Crystal record: PdNiBr6 (R-3)

PdNiBr6 was built from PdNiF6 (R-3) by replacing F by Br.

How was it computed?
Our DFT code relaxed the cell in r2SCAN, with our DFT code's soft PAW datasets, plane waves to 500 eV, Gaussian smearing of 0.1 eV. That geometry also served for the hybrid HSE06 (VASP). A copy was also relaxed with PBEsol (our DFT code).

Computing times, on virtual CPUs of a shared AMD EPYC server
Method | k-points | One run
r2SCAN (our DFT code) | 7×7×7 | 2.1 min on 1 CPU
PBEsol (our DFT code) | 7×7×7 | 84 s on 1 CPU
mBEEF (VASP) | 7×7×7 | not given
revTPSS (VASP) | 7×7×7 | not given
HSE06 (VASP) | 4×4×4 | not given
PBEsol+DMFT (w2dynamics) | 8×8×8 | not given
One run is the wall time to compute the 8-atom cell from scratch, at fixed geometry with those k-points, plus any analysis of its bands, orbitals and charges, which differs between methods. DMFT's k-points and times are for primitive cells, which can have fewer atoms, and one run covers its bands and all the iterations of its loop.

The formation energy's elemental references include the Br2 molecule. The density of states is a broadened average over interpolated bands, and can be 20% or more from the value at the Fermi level itself. Bulk PdNiBr6 was computed with parallel spins. At its relaxed geometry under PBEsol, the lower of two antiparallel starts ends about 25 meV per magnetic atom lower, so the moment, gap and stability given are not the ground state's. That test may not hold for r2SCAN, which finds much larger moments.

What does the calculation predict?
Property | r2SCAN | HSE06 | PBEsol
Band gap (eV) | 0.37 | 0.99 | 0.00
Formation energy (eV/atom) | −0.485 | n/a | n/a
Spin moment per atom (μB) | 0.25 | 0.25 | 0.13
Volume per atom (Å³) | 24.90 | n/a | n/a
Density of states at E_F (states/eV per atom) | n/a | n/a | 0.80

In r2SCAN the valence edge is mainly Br p; the conduction edge is mainly Br p, Ni d and Pd d. Dynamical mean-field theory (PBEsol+DMFT in w2dynamics; U = 8.9 eV and J = 0.93 eV on Ni d; U = 5.2 eV and J = 0.7 eV on Pd d; a static U of 3 eV on Br p) describes the paramagnet at 600 K. Such results depend on U and J, and a gap is typically 0.6 eV off. The paramagnet is an insulator, whose states are 26% Ni and Pd d just below the gap and 34% just above. It has a gap of about 0.7 eV and unscreened d moments of up to 1.7 μB.

What is known of its stability?
At 0 K, r2SCAN finds no imaginary vibration at the zone centre.

Where are the atoms?
The crystal is trigonal (R-3). Its primitive cell in extended XYZ format, in Å:
8
Lattice="-5.7111 3.1734 1.8322 -5.7111 0 -3.6644 -5.7111 -3.1734 1.8322" pbc="T T T"
Br -10.008 1.078 -1.765
Br -7.125 -1.078 1.765
Br -10.008 0.989 1.815
Br -7.125 -0.989 -1.815
Br -10.008 -2.067 -0.051
Br -7.125 2.067 0.051
Ni 0 0 0
Pd -8.567 0 0